Computed properties of Rb2N2O3Se3 (Pm)

This crystal was built from Cs2N2O3S3 (Pm; itself made from CsNO3 by substitution) by replacing Cs by Rb, then replacing S by Se.

Method
Structure relaxed by PBEsol in the program VASP. Also run on that structure: the hybrid HSE06@PBE (GPAW) and mBJ (VASP). Relaxed separately: the machine-learned potential SevenNet-l3i5.

Computing times, on virtual CPUs of a shared server
Method | k-points | One run
PBEsol (VASP) | 5×5×4 | not given
mBJ (VASP) | 5×5×4 | not given
HSE06@PBE (GPAW) | 3×3×2 | 2 min on 4 CPUs
SevenNet-l3i5 | n/a | under 1 s on 1 CPU
One run is the wall time to compute the 10-atom cell from scratch, at fixed geometry with those k-points, plus any analysis of its bands, orbitals and charges, which differs between methods.

An atom moved by 0.9 Å as the cell relaxed, so its bonds may not be those that it was built with. A machine-learned potential finds that this structure, once disturbed, distorts and gains at least 35 meV per atom.

Structure
The crystal is monoclinic (Pm). Its primitive cell in fractional coordinates:
a, b, c = 6.075, 6.486, 6.496 Å; α, β, γ = 90°, 85.61°, 90°
N 0.0361 0 0.0077
N 0.0536 0.5 0.3528
O 0.9493 0 0.8399
O 0.2408 0 0.0168
O 0.2025 0.5 0.2166
Se 0.1441 0.5 0.6384
Se 0.5194 0.5 0.5819
Se 0.8535 0 0.2593
Rb 0.6784 0.5 0.0736
Rb 0.3223 0 0.513

Stability
At 0 K, SevenNet-l3i5 finds it unstable, with imaginary vibration at the zone centre (down to 29i cm⁻¹).

Properties
Band gap (eV): PBEsol gives 1.32, HSE06@PBE gives 2.31, mBJ gives 1.88
Formation energy (eV/atom): PBEsol gives −0.501, SevenNet-l3i5 gives −0.448
Volume per atom (Å³): PBEsol gives 25.52, SevenNet-l3i5 gives 28.25

In PBEsol the gap is nearly direct; the valence edge is mainly Se p; the conduction edge is mainly N p, O p and Se p.